Relaxed structures: CdHg2S3

In CdHg2S3, a fraction x of the Cd atoms was replaced by Mg. Every composition used one cell of 12 atoms with 2 of these sites, and the atoms and the lattice relaxed.

CdHg2S3 (Cmc21), relaxed in PBEsol (VASP):
{"group": "Cmc2_1", "cell": {"a": 12.454, "b": 7.192, "c": 6.776}, "sites": [["Cd", "4a", 0, 0.3331, 0.0012], ["Hg", "8b", 0.1665, 0.1676, 0.5002], ["S", "4a", 0, 0.3361, 0.3749], ["S", "8b", 0.1657, 0.167, 0.8775]]}

CdHg2S3 (Cmc21), relaxed in LDA (SIESTA):
{"group": "Cmc2_1", "cell": {"a": 12.349, "b": 7.133, "c": 6.702}, "sites": [["Cd", "4a", 0, 0.3331, 0.0012], ["Hg", "8b", 0.1661, 0.168, 0.4999], ["S", "4a", 0, 0.3375, 0.3743], ["S", "8b", 0.1653, 0.1673, 0.8781]]}

MgCdHg4S6 (Cm), relaxed in PBEsol (VASP):
{"group": "Cm", "cell": {"a": 7.149, "b": 12.377, "c": 6.743, "beta": 90.01}, "sites": [["Cd", "2a", 0.3351, 0, 0.9978], ["Hg", "4b", 0.1684, 0.1664, 0.5008], ["Hg", "4b", 0.3304, 0.3349, 0.9982], ["Mg", "2a", 0.1673, 0.5, 0.4991], ["S", "2a", 0.163, 0.5, 0.1358], ["S", "2a", 0.3446, 0, 0.623], ["S", "4b", 0.1665, 0.1657, 0.1217], ["S", "4b", 0.3297, 0.3382, 0.6201]]}

MgCdHg4S6 (Cm), relaxed in LDA (SIESTA):
{"group": "Cm", "cell": {"a": 7.096, "b": 12.265, "c": 6.687, "beta": 90.04}, "sites": [["Cd", "2a", 0.333, 0, 0.0024], ["Hg", "4b", 0.1701, 0.1659, 0.4996], ["Hg", "4b", 0.3291, 0.3356, 0.0018], ["Mg", "2a", 0.1689, 0.5, 0.5009], ["S", "2a", 0.1597, 0.5, 0.8645], ["S", "2a", 0.3459, 0, 0.3755], ["S", "4b", 0.1656, 0.1655, 0.8786], ["S", "4b", 0.3314, 0.3378, 0.3798]]}
